Relaxed structures: CoPt3

Films of CoPt3 were cut with (10-10) or (11-20) faces. Each has the bulk's composition, and bare surfaces. Indices refer to the conventional cell of the ordered crystal (R-3m). On the cubic axes of the simpler crystal in which Co and Pt aren't told apart, (10-10) is of the type {211} and (11-20) is of the type {110}. The in-plane lattice was held at the bulk's, and all atoms relaxed.

CoPt3 (R-3m), spin-polarized, relaxed in PBEsol:
{"group": "R-3m", "cell": {"a": 2.717, "c": 26.498}, "sites": [["Co", "3a", 0, 0, 0], ["Pt", "3b", 0, 0, 0.5], ["Pt", "6c", 0, 0, 0.2559]]}

The (10-10) surface of CoPt3 (R-3m), 7.8 Å film, spin-polarized, relaxed in PBEsol:
40
Lattice="26.4979 0 0 0 2.7168 0 0 0 20.0586" pbc="T T F"
Pt 10.711 1.358 6.504
Pt 4.212 1.358 6.596
Pt 24.275 1.358 6.71
Co 17.556 1.358 6.91
Pt 15.499 0 7.325
Pt 1.981 0 7.385
Co 8.755 0 7.424
Pt 22.032 0 7.392
Pt 13.195 1.358 7.779
Pt 6.666 1.358 7.863
Pt 19.777 1.358 7.927
Co 26.481 1.358 8.232
Pt 10.919 0 8.773
Pt 4.399 0 8.885
Co 17.657 0 8.861
Pt 24.427 0 8.999
Co 8.803 1.358 9.547
Pt 15.613 1.358 9.709
Pt 2.043 1.358 9.759
Pt 22.052 1.358 9.826
Pt 13.278 0 10.233
Pt 6.789 0 10.3
Pt 19.717 0 10.35
Co 0.03 0 10.511
Pt 10.903 1.358 11.06
Pt 4.433 1.358 11.173
Co 17.673 1.358 11.197
Pt 24.412 1.358 11.285
Co 8.849 0 11.827
Pt 15.553 0 12.131
Pt 2.166 0 12.195
Pt 22.136 0 12.28
Co 0.078 1.358 12.635
Pt 6.851 1.358 12.674
Pt 13.299 1.358 12.667
Pt 19.831 1.358 12.733
Co 17.775 0 13.149
Pt 11.055 0 13.348
Pt 4.621 0 13.463
Pt 24.619 0 13.554

The (10-10) surface of CoPt3 (R-3m), 7.8 Å film, spin-polarized, relaxed in r2SCAN:
40
Lattice="26.8616 0 0 0 2.7284 0 0 0 20.0586" pbc="T T F"
Pt 10.842 1.364 6.472
Pt 4.309 1.364 6.586
Pt 24.515 1.364 6.687
Co 17.731 1.364 6.955
Co 8.863 0 7.344
Pt 15.654 0 7.304
Pt 2.044 0 7.355
Pt 22.268 0 7.397
Pt 13.338 1.364 7.777
Pt 6.772 1.364 7.874
Pt 20.004 1.364 7.916
Co 26.828 1.364 7.981
Pt 11.029 0 8.775
Pt 4.477 0 8.892
Co 17.867 0 8.93
Pt 24.832 0 8.974
Co 8.919 1.364 9.474
Pt 1.999 1.364 9.727
Pt 15.804 1.364 9.715
Pt 22.383 1.364 9.827
Pt 13.433 0 10.231
Pt 6.955 0 10.332
Pt 20.012 0 10.344
Co 0.035 0 10.585
Pt 10.984 1.364 11.084
Co 17.949 1.364 11.129
Pt 4.477 1.364 11.167
Pt 24.787 1.364 11.284
Co 8.987 0 12.077
Pt 15.811 0 12.143
Pt 2.182 0 12.185
Pt 22.478 0 12.282
Co 0.091 1.364 12.714
Pt 6.91 1.364 12.704
Pt 13.547 1.364 12.661
Pt 20.162 1.364 12.755
Co 18.085 0 13.104
Pt 11.3 0 13.372
Pt 4.645 0 13.473
Pt 24.973 0 13.586

The (11-20) surface of CoPt3 (R-3m), 13.6 Å film, spin-polarized, relaxed in PBEsol:
40
Lattice="8.9708 0 0 -0.8228 4.6332 0 0 0 25.2258" pbc="T T F"
Pt 4.485 0 6.575
Pt 1.883 1.159 6.602
Pt 6.265 3.475 6.602
Co -0.411 2.317 6.865
Pt 6.622 1.157 7.802
Pt 4.074 2.317 7.782
Pt 1.526 3.476 7.802
Co 0 0 7.9
Pt 4.485 0 9.24
Pt 1.896 1.139 9.246
Pt 6.252 3.494 9.246
Co -0.411 2.317 9.257
Co 0 0 10.564
Pt 6.681 1.186 10.593
Pt 4.074 2.317 10.584
Pt 1.467 3.447 10.593
Pt 4.485 0 11.918
Pt 1.88 1.135 11.922
Pt 6.268 3.498 11.922
Co -0.411 2.317 11.971
Co 0 0 13.255
Pt 6.68 1.181 13.304
Pt 4.074 2.317 13.307
Pt 1.468 3.452 13.304
Pt 4.485 0 14.642
Pt 1.879 1.131 14.633
Pt 6.269 3.503 14.633
Co -0.411 2.317 14.662
Co 0 0 15.969
Pt 6.664 1.178 15.979
Pt 4.074 2.317 15.986
Pt 1.484 3.456 15.979
Co -0.411 2.317 17.326
Pt 4.485 0 17.444
Pt 1.937 1.159 17.423
Pt 6.211 3.474 17.423
Co 0 0 18.361
Pt 6.676 1.158 18.624
Pt 1.472 3.475 18.624
Pt 4.074 2.317 18.651

The (11-20) surface of CoPt3 (R-3m), 13.6 Å film, spin-polarized, relaxed in r2SCAN:
40
Lattice="9.0914 0.0146 0 -0.8263 4.653 0 0 0 25.2258" pbc="T T F"
Pt 4.546 0.007 6.551
Pt 1.898 1.171 6.571
Pt 6.367 3.497 6.571
Co -0.413 2.326 6.846
Pt 6.716 1.17 7.773
Pt 4.133 2.334 7.76
Pt 1.549 3.497 7.773
Co 0 0 7.883
Pt 4.546 0.007 9.221
Pt 1.912 1.146 9.229
Pt 6.353 3.522 9.229
Co -0.413 2.326 9.251
Co 0 0 10.539
Pt 6.775 1.203 10.58
Pt 4.133 2.334 10.58
Pt 1.49 3.465 10.58
Pt 4.546 0.007 11.912
Pt 1.89 1.139 11.92
Co -0.413 2.326 11.934
Pt 6.375 3.528 11.92
Co 0 0 13.292
Pt 6.788 1.202 13.306
Pt 4.133 2.334 13.314
Pt 1.477 3.466 13.306
Pt 4.546 0.007 14.646
Pt 1.903 1.138 14.646
Pt 6.362 3.529 14.646
Co -0.413 2.326 14.687
Co 0 0 15.975
Pt 6.766 1.195 15.997
Pt 4.133 2.334 16.005
Pt 1.499 3.473 15.997
Co -0.413 2.326 17.342
Pt 4.546 0.007 17.465
Pt 1.962 1.171 17.452
Pt 6.303 3.497 17.452
Co 0 0 18.38
Pt 6.78 1.17 18.655
Pt 4.133 2.334 18.674
Pt 1.485 3.497 18.655
